Magnetic moments of MgEuPdIn3 (P21/m)

The starting structure is that of SrPdIn4 (Cmcm), with Sr replaced by Eu, and the In on one of its sites replaced by Mg.

Method
VASP relaxed the atoms and the lattice in PBE+U, with PBE PAW potentials (Mg, Pd, In_d, Eu), a 520 eV cutoff, Gaussian smearing of 0.1 eV, U = 6 eV on Eu f and 4×3×3 k-points along the computed cell's own vectors. The spins are collinear and spin–orbit coupling is left out, so no moment has an orbital part. An atom's moment is the part within a sphere round it, so the atoms' moments needn't add up to the cell's. In a test, a search of spin orders like the one below ended with antiparallel spins for three in four known antiferromagnets, and with parallel ones for seven in eight ferromagnets.

Computing times, on virtual CPUs of a shared server
Method | k-points | Work | Runs | Total CPU time
PBE+U (VASP) | 4×3×3 | 1 cell of 24 atoms, relaxed | 9 | 72 h
A total includes any relaxation, mostly from another method's geometry, and further runs for band edges, spin states, other properties or references, whose cells and meshes can differ.

The relaxed crystal lies within 0.1 Å of the higher symmetry Cmcm. In a test of crystals so near a higher symmetry, about one in twenty had stopped over 1 meV per atom short of its minimum. The PBE+U formation energy is against the pure elements, each relaxed by the same method, and has no fitted corrections. In a test on known compounds, such values lay typically 0.05 eV per atom from measured enthalpies, and over 0.18 in one case of ten. It doesn't show whether the crystal is stable against other compounds.

Results
Net spin moment of the 24-atom cell: PBE+U gives 0.00 μB
Formation energy: PBE+U gives −0.441 eV/atom
Volume: PBE+U gives 24.76 Å³ per atom

In PBE+U the state given has antiparallel spins that cancel, and no gap or one of under 0.1 eV. Its spins started with sizes of 7 μB on Eu. The cell was doubled to hold this order. The crystal was first relaxed from a start with parallel spins, and two other patterns of signs were then tried at that geometry. The lower lay 1 meV per atom of Eu below the first state, so it was relaxed in its turn and is the one given. The first had parallel spins, with a net moment of 28.65 μB for this cell. So small a difference leaves the true order open. The relaxation kept the symmetry of the atoms and their starting spins. Any distortions of under 0.02 Å were then averaged out. The crystal started in the space group Cmcm and ended in P21/m. That change may belong to this one state at 0 K, and need not be seen in a sample.

Structure
The crystal is monoclinic (P21/m). Its 24-atom cell in extended XYZ format, in Å:
24
Lattice="0 0 7.437 2.2923 -8.6581 0 9.2242 0.0146 0" pbc="T T T"
Mg 2.306 0.004 0
Mg 2.306 0.004 3.719
Mg 6.918 0.011 0
Mg 6.918 0.011 3.719
Pd 2.29 -4.79 5.578
Pd 4.615 -3.861 1.859
Pd 6.902 -4.783 5.578
Pd 9.227 -3.854 1.859
In 4.598 -5.506 7.082
In 2.306 -3.145 0.355
In 4.598 -5.506 4.074
In 2.306 -3.145 3.363
In 4.617 -1.138 1.859
In 2.288 -7.513 5.578
In 9.21 -5.498 7.082
In 6.919 -3.138 0.355
In 9.21 -5.498 4.074
In 6.919 -3.138 3.363
In 9.229 -1.131 1.859
In 6.9 -7.506 5.578
Eu 4.611 -2.201 5.578
Eu 2.294 -6.45 1.859
Eu 9.223 -2.194 5.578
Eu 6.906 -6.442 1.859

Spin moments in μB, in the same order of atoms:
PBE+U: 0.00 0.00 0.00 0.00 0.00 0.00 0.00 0.00 0.00 0.00 0.00 0.00 0.00 0.00 0.00 0.00 0.00 0.00 0.00 0.00 6.74 6.74 −6.74 −6.74